Relaxed structures: AuAg2

In AuAg2, one Au atom in 8 was replaced by Cu, Ga or Pd. All runs used one cell of 24 atoms, in which the atoms and the lattice relaxed.

AuAg2 (Fddd), relaxed in r2SCAN:
{"group": "Fddd", "origin": 2, "cell": {"a": 5.896, "b": 5.899, "c": 23.97}, "sites": [["Ag", "16g", 0.125, 0.125, 0.375], ["Ag", "16g", 0.125, 0.125, 0.5417], ["Au", "16g", 0.125, 0.125, 0.0419]]}

AuAg2 (Fddd), relaxed in PBEsol:
{"group": "Fddd", "origin": 2, "cell": {"a": 5.815, "b": 5.824, "c": 23.751}, "sites": [["Ag", "16g", 0.125, 0.125, 0.3749], ["Ag", "16g", 0.125, 0.125, 0.5417], ["Au", "16g", 0.125, 0.125, 0.0419]]}

AuAg2 (started in Fddd), relaxed in HISS:
{"group": "I4_1/amd", "origin": 2, "cell": {"a": 4.206, "c": 23.934}, "sites": [["Ag", "8e", 0, 0.25, 0.1251], ["Ag", "8e", 0, 0.25, 0.7915], ["Au", "8e", 0, 0.25, 0.2916]]}

AuAg2 (Fddd), relaxed in HSE06:
{"group": "Fddd", "origin": 2, "cell": {"a": 5.939, "b": 5.94, "c": 24.005}, "sites": [["Ag", "16g", 0.125, 0.125, 0.3749], ["Ag", "16g", 0.125, 0.125, 0.5415], ["Au", "16g", 0.125, 0.125, 0.0417]]}

Cu substituting for Au in AuAg2 (Fddd), 1 in 8, relaxed in r2SCAN:
24
Lattice="4.1534 4.1668 0 4.1525 -4.1659 0 -2.0767 -2.0834 -11.8935" pbc="T T T"
Au 4.153 0 -9.954
Ag 2.076 -2.083 -9.94
Au 0 0 -9.926
Ag 2.077 2.083 -9.934
Ag 2.071 -4.161 -7.927
Au 0.004 -2.085 -7.922
Au 4.149 -2.081 -7.922
Ag 2.081 -0.005 -7.927
Ag 2.076 -2.083 -5.903
Ag 0 0 -5.922
Ag 4.153 0 -5.919
Ag 2.077 2.083 -5.939
Au 4.207 -2.083 -3.907
Ag 2.076 0.02 -3.921
Ag 6.23 -0.019 -3.921
Au 4.099 2.084 -3.907
Au 2.076 -2.083 -1.973
Ag 0 0 -1.976
Ag 4.153 0 -1.976
Cu 2.077 2.083 -2.02
Ag 4.19 -2.083 -0.05
Ag 4.116 2.084 -0.05
Ag 2.076 0.04 -0.049
Ag 6.23 -0.039 -0.049

Cu substituting for Au in AuAg2 (Fddd), 1 in 8, relaxed in PBEsol:
24
Lattice="4.1042 4.1096 0 4.0992 -4.1046 0 -2.0521 -2.0548 -11.7944" pbc="T T T"
Ag 2.05 -2.052 -9.856
Au 4.102 0.002 -9.869
Ag 2.052 2.055 -9.85
Au 0 0 -9.842
Ag 2.044 -4.101 -7.862
Au 0.002 -2.056 -7.856
Au 4.097 -2.049 -7.856
Ag 2.055 -0.003 -7.862
Ag 2.05 -2.052 -5.857
Ag 0 0 -5.876
Ag 4.102 0.002 -5.872
Ag 2.052 2.055 -5.89
Au 4.145 -2.051 -3.883
Ag 2.051 0.022 -3.889
Ag 6.153 -0.017 -3.889
Au 4.058 2.056 -3.883
Au 2.05 -2.052 -1.956
Ag 0 0 -1.961
Ag 4.102 0.002 -1.961
Cu 2.052 2.055 -1.992
Ag 4.134 -2.051 -0.048
Ag 2.051 0.036 -0.044
Ag 6.153 -0.032 -0.044
Ag 4.069 2.056 -0.048

Cu substituting for Au in AuAg2 (Fddd), 1 in 8, relaxed in HISS:
24
Lattice="4.1899 4.2006 0 4.19 -4.2007 0 -2.095 -2.1003 -11.898" pbc="T T T"
Ag 2.095 -2.1 -9.934
Au 0 0 -9.928
Au 4.19 0 -9.937
Ag 2.095 2.1 -9.93
Ag 2.092 -4.197 -7.935
Au 0.003 -2.101 -7.932
Au 4.187 -2.1 -7.932
Ag 2.098 -0.004 -7.935
Ag 2.095 -2.1 -5.915
Ag 0 0 -5.93
Ag 4.19 0 -5.927
Ag 2.095 2.1 -5.937
Au 4.233 -2.101 -3.914
Ag 2.094 0.021 -3.924
Ag 6.286 -0.021 -3.924
Au 4.147 2.101 -3.914
Au 2.095 -2.1 -1.984
Ag 0 0 -1.983
Ag 4.19 0 -1.984
Cu 2.095 2.1 -2.022
Ag 4.218 -2.101 -0.044
Ag 2.094 0.029 -0.036
Ag 6.286 -0.029 -0.036
Ag 4.162 2.101 -0.044

Cu substituting for Au in AuAg2 (Fddd), 1 in 8, relaxed in HSE06:
24
Lattice="4.1894 4.1988 0 4.1896 -4.1991 0 -2.0947 -2.0994 -11.9064" pbc="T T T"
Ag 2.095 -2.1 -9.942
Au 0 0 -9.935
Au 4.19 0 -9.947
Ag 2.095 2.099 -9.938
Ag 2.092 -4.195 -7.94
Au 0.003 -2.1 -7.936
Au 4.186 -2.099 -7.936
Ag 2.098 -0.004 -7.94
Ag 2.095 -2.1 -5.918
Ag 0 0 -5.933
Ag 4.19 0 -5.93
Ag 2.095 2.099 -5.943
Au 4.235 -2.1 -3.916
Ag 2.094 0.021 -3.927
Ag 6.285 -0.021 -3.927
Au 4.144 2.1 -3.916
Au 2.095 -2.1 -1.983
Ag 0 0 -1.984
Ag 4.19 0 -1.984
Cu 2.095 2.099 -2.023
Ag 4.218 -2.1 -0.044
Ag 2.094 0.031 -0.039
Ag 6.285 -0.031 -0.039
Ag 4.161 2.1 -0.044

Ga substituting for Au in AuAg2 (Fddd), 1 in 8, relaxed in r2SCAN:
24
Lattice="4.0977 4.1193 0 4.0983 -4.1199 0 -2.0489 -2.0597 -12.2872" pbc="T T T"
Ag 2.049 -2.06 -10.25
Au 4.098 0 -10.252
Au 0 0 -10.237
Ag 2.049 2.06 -10.249
Ag 2.046 -4.118 -8.191
Au 0.001 -2.06 -8.182
Au 4.097 -2.06 -8.182
Ag 2.052 -0.002 -8.191
Ag 2.049 2.06 -6.153
Ag 2.049 -2.06 -6.14
Ag 0 0 -6.136
Ag 4.098 0 -6.133
Au 4.16 -2.061 -4.064
Ag 2.048 -0.038 -4.096
Ag 6.148 0.037 -4.096
Au 4.036 2.06 -4.064
Ga 2.049 2.06 -2.102
Au 2.049 -2.06 -2.03
Ag 0 0 -2.037
Ag 4.098 0 -2.037
Ag 4.111 -2.06 -0.012
Ag 2.049 0.02 -0.014
Ag 6.147 -0.021 -0.014
Ag 4.085 2.06 -0.012

Ga substituting for Au in AuAg2 (Fddd), 1 in 8, relaxed in PBEsol:
24
Lattice="4.0517 4.0654 0 4.0527 -4.0664 0 -2.0259 -2.0327 -12.1519" pbc="T T T"
Ag 2.026 -2.033 -10.139
Au 0 0 -10.123
Au 4.052 0 -10.134
Ag 2.026 2.033 -10.137
Ag 2.024 -4.064 -8.102
Au 0.001 -2.033 -8.093
Au 4.052 -2.033 -8.093
Ag 2.029 -0.002 -8.102
Ag 2.026 -2.033 -6.074
Ag 0 0 -6.069
Ag 4.052 -0.001 -6.066
Ag 2.026 2.033 -6.084
Au 4.101 -2.034 -4.029
Ag 2.026 -0.024 -4.046
Ag 6.079 0.023 -4.046
Au 4.004 2.033 -4.029
Ga 2.026 2.033 -2.056
Au 2.026 -2.033 -2.013
Ag 0 0 -2.018
Ag 4.052 -0.001 -2.018
Ag 4.065 -2.034 -0.014
Ag 2.026 0.017 -0.01
Ag 6.079 -0.018 -0.01
Ag 4.04 2.033 -0.014

Ga substituting for Au in AuAg2 (Fddd), 1 in 8, relaxed in HISS:
24
Lattice="4.1158 4.134 0 4.1195 -4.1377 0 -2.0579 -2.067 -12.3546" pbc="T T T"
Ag 2.06 -2.069 -10.3
Au 0 0 -10.286
Au 4.118 -0.002 -10.299
Ag 2.058 2.067 -10.299
Ag 2.058 -4.135 -8.241
Au 0.001 -2.068 -8.234
Au 4.118 -2.07 -8.234
Ag 2.062 -0.003 -8.241
Ag 2.06 -2.069 -6.174
Ag 0 0 -6.173
Ag 4.118 -0.002 -6.169
Ag 2.058 2.067 -6.184
Au 4.18 -2.071 -4.081
Ag 2.058 -0.038 -4.113
Ag 6.177 0.034 -4.113
Au 4.056 2.067 -4.081
Ag 0 0 -2.054
Ag 4.118 -0.002 -2.055
Ga 2.058 2.067 -2.123
Au 2.06 -2.069 -2.048
Ag 4.131 -2.07 -0.013
Ag 2.059 0.016 -0.009
Ag 6.176 -0.02 -0.009
Ag 4.104 2.066 -0.013

Ga substituting for Au in AuAg2 (Fddd), 1 in 8, relaxed in HSE06:
24
Lattice="4.1181 4.1355 0 4.1215 -4.139 0 -2.059 -2.0678 -12.3579" pbc="T T T"
Ag 2.061 -2.069 -10.303
Au 0 0 -10.29
Au 4.12 -0.002 -10.3
Ag 2.059 2.068 -10.302
Ag 2.059 -4.136 -8.242
Au 0.001 -2.069 -8.235
Au 4.12 -2.07 -8.235
Ag 2.063 -0.003 -8.242
Ag 2.061 -2.069 -6.179
Ag 0 0 -6.174
Ag 4.12 -0.002 -6.17
Ag 2.059 2.068 -6.187
Au 4.179 -2.071 -4.086
Ag 2.059 -0.037 -4.116
Ag 6.18 0.033 -4.116
Au 4.061 2.068 -4.086
Ag 0 0 -2.054
Ag 4.12 -0.002 -2.055
Ga 2.059 2.068 -2.118
Au 2.061 -2.069 -2.048
Ag 4.132 -2.07 -0.011
Ag 2.06 0.016 -0.008
Ag 6.18 -0.019 -0.008
Ag 4.108 2.067 -0.011

Pd substituting for Au in AuAg2 (Fddd), 1 in 8, relaxed in r2SCAN:
24
Lattice="4.132 4.1439 0 4.1331 -4.145 0 -2.066 -2.0719 -12.074" pbc="T T T"
Ag 2.067 -2.072 -10.067
Au 0 0 -10.084
Au 4.133 -0.001 -10.086
Ag 2.066 2.072 -10.068
Ag 2.067 -4.144 -8.048
Au 0.003 -2.073 -8.041
Au 4.131 -2.072 -8.041
Ag 2.066 -0.001 -8.048
Ag 2.067 -2.072 -6.017
Ag 0 0 -6.027
Ag 4.133 -0.001 -6.03
Ag 2.066 2.072 -6.026
Au 4.15 -2.073 -4.009
Ag 2.066 0.01 -4.005
Ag 6.199 -0.011 -4.005
Au 4.115 2.072 -4.009
Au 2.067 -2.072 -2.002
Ag 0 0 -2.012
Ag 4.133 -0.001 -2.012
Pd 2.066 2.072 -2.015
Ag 4.146 -2.073 -0.022
Ag 2.066 0.014 -0.021
Ag 6.199 -0.016 -0.021
Ag 4.119 2.072 -0.022

Pd substituting for Au in AuAg2 (Fddd), 1 in 8, relaxed in PBEsol:
24
Lattice="4.0771 4.0828 0 4.0707 -4.0764 0 -2.0386 -2.0414 -12.0093" pbc="T T T"
Ag 2.035 -2.038 -10.015
Au 0 0 -10.026
Au 4.074 0.003 -10.03
Ag 2.039 2.041 -10.015
Ag 2.033 -4.077 -8.005
Au 0 -2.04 -7.998
Au 4.071 -2.036 -7.998
Ag 2.037 0.001 -8.005
Ag 2.035 -2.038 -5.986
Ag 0 0 -5.997
Ag 4.074 0.003 -5.998
Ag 2.039 2.041 -5.994
Au 4.088 -2.037 -3.99
Ag 2.037 0.01 -3.985
Ag 6.111 -0.004 -3.985
Au 4.06 2.043 -3.99
Au 2.035 -2.038 -1.993
Ag 0 0 -2.001
Ag 4.074 0.003 -2.001
Pd 2.039 2.041 -2.004
Ag 4.084 -2.037 -0.021
Ag 2.037 0.015 -0.018
Ag 6.111 -0.008 -0.018
Ag 4.064 2.043 -0.021

Pd substituting for Au in AuAg2 (Fddd), 1 in 8, relaxed in HISS:
24
Lattice="4.1742 4.1839 0 4.1803 -4.19 0 -2.0871 -2.0919 -12.0146" pbc="T T T"
Ag 2.09 -2.095 -10.012
Au 0 0 -10.031
Au 4.177 -0.003 -10.024
Ag 2.087 2.092 -10.012
Ag 2.093 -4.188 -8.013
Au 0.004 -2.093 -8.009
Au 4.176 -2.097 -8.009
Ag 2.088 -0.002 -8.013
Ag 2.09 -2.095 -5.989
Ag 0 0 -5.999
Ag 4.177 -0.003 -6.002
Ag 2.087 2.092 -5.992
Au 4.191 -2.097 -3.986
Ag 2.089 0.013 -3.982
Ag 6.266 -0.019 -3.982
Au 4.163 2.091 -3.986
Au 2.09 -2.095 -2.003
Ag 0 0 -2.01
Ag 4.177 -0.003 -2.011
Pd 2.087 2.092 -2.004
Ag 4.188 -2.097 -0.023
Ag 2.088 0.01 -0.016
Ag 6.266 -0.016 -0.016
Ag 4.166 2.091 -0.023

Pd substituting for Au in AuAg2 (Fddd), 1 in 8, relaxed in HSE06:
24
Lattice="4.173 4.1835 0 4.1786 -4.1891 0 -2.0865 -2.0917 -12.0241" pbc="T T T"
Ag 2.089 -2.095 -10.02
Au 0 0 -10.039
Au 4.176 -0.003 -10.035
Ag 2.086 2.092 -10.021
Ag 2.091 -4.187 -8.018
Au 0.004 -2.093 -8.014
Au 4.175 -2.096 -8.014
Ag 2.087 -0.002 -8.018
Ag 2.089 -2.095 -5.992
Ag 0 0 -6.003
Ag 4.176 -0.003 -6.006
Ag 2.086 2.092 -5.998
Au 4.192 -2.097 -3.989
Ag 2.088 0.012 -3.985
Ag 6.264 -0.018 -3.985
Au 4.159 2.091 -3.989
Au 2.089 -2.095 -2.002
Ag 0 0 -2.01
Ag 4.176 -0.003 -2.011
Pd 2.086 2.092 -2.007
Ag 4.188 -2.096 -0.023
Ag 2.088 0.011 -0.018
Ag 6.264 -0.017 -0.018
Ag 4.163 2.091 -0.023
